Relaxed structures: Ni3Sb2PCl

A uniaxial stress strained Ni3Sb2PCl along [001]. Positive strain is tensile. The atoms and the rest of the lattice relaxed, so that the only stress is the imposed one.

Ni3Sb2PCl (C2), unstable to distortion according to a learned potential, relaxed in PBEsol:
{"group": "C2", "cell": {"a": 10.935, "b": 7.738, "c": 7.689, "beta": 134.63}, "sites": [["Cl", "4c", 0.2147, 0.7843, 0.2464], ["Ni", "2a", 0, 0.2313, 0], ["Ni", "2b", 0, 0.2723, 0.5], ["Ni", "4c", 0.2269, 0.7473, 0.9663], ["Ni", "4c", 0.2383, 0.4895, 0.2588], ["P", "4c", 0.2209, 0.7167, 0.6833], ["Sb", "4c", 0.0094, 0.4968, 0.7569], ["Sb", "4c", 0.011, 0.0136, 0.7385]]}

Ni3Sb2PCl (C2), -1% uniaxial strain along [001], relaxed in PBEsol:
{"group": "C2", "cell": {"a": 10.891, "b": 7.765, "c": 7.611, "beta": 134.19}, "sites": [["Cl", "4c", 0.2156, 0.2161, 0.181], ["Ni", "2a", 0, 0.768, 0], ["Ni", "2b", 0, 0.7277, 0.5], ["Ni", "4c", 0.2269, 0.2538, 0.4859], ["Ni", "4c", 0.2383, 0.5108, 0.2186], ["P", "4c", 0.2217, 0.2826, 0.7605], ["Sb", "4c", 0.0093, 0.5022, 0.2624], ["Sb", "4c", 0.012, 0.9867, 0.284]]}

Ni3Sb2PCl (C2), -2% uniaxial strain along [001], relaxed in PBEsol:
{"group": "C2", "cell": {"a": 10.839, "b": 7.794, "c": 7.534, "beta": 133.69}, "sites": [["Cl", "4c", 0.2166, 0.2165, 0.1792], ["Ni", "2a", 0, 0.7675, 0], ["Ni", "2b", 0, 0.7276, 0.5], ["Ni", "4c", 0.2268, 0.2547, 0.4845], ["Ni", "4c", 0.2383, 0.5113, 0.2194], ["P", "4c", 0.2225, 0.282, 0.7627], ["Sb", "4c", 0.0093, 0.501, 0.263], ["Sb", "4c", 0.013, 0.9871, 0.2846]]}

Ni3Sb2PCl (C2), -3% uniaxial strain along [001], relaxed in PBEsol:
{"group": "C2", "cell": {"a": 10.791, "b": 7.824, "c": 7.458, "beta": 133.2}, "sites": [["Cl", "4c", 0.218, 0.2166, 0.1779], ["Ni", "2a", 0, 0.7663, 0], ["Ni", "2b", 0, 0.7275, 0.5], ["Ni", "4c", 0.227, 0.2558, 0.4835], ["Ni", "4c", 0.2385, 0.5119, 0.2207], ["P", "4c", 0.2234, 0.2815, 0.7649], ["Sb", "4c", 0.0091, 0.4997, 0.2634], ["Sb", "4c", 0.0139, 0.9876, 0.2851]]}

Ni3Sb2PCl (C2), -3% uniaxial strain along [001], other dimensions held, relaxed in PBEsol:
{"group": "C2", "cell": {"a": 10.774, "b": 7.736, "c": 7.459, "beta": 133.76}, "sites": [["Cl", "4c", 0.2142, 0.7855, 0.2539], ["Ni", "2a", 0, 0.2308, 0], ["Ni", "2b", 0, 0.2706, 0.5], ["Ni", "4c", 0.228, 0.7455, 0.971], ["Ni", "4c", 0.2388, 0.4896, 0.2573], ["P", "4c", 0.2214, 0.7174, 0.6796], ["Sb", "4c", 0.0095, 0.4993, 0.7547], ["Sb", "4c", 0.0119, 0.012, 0.7413]]}
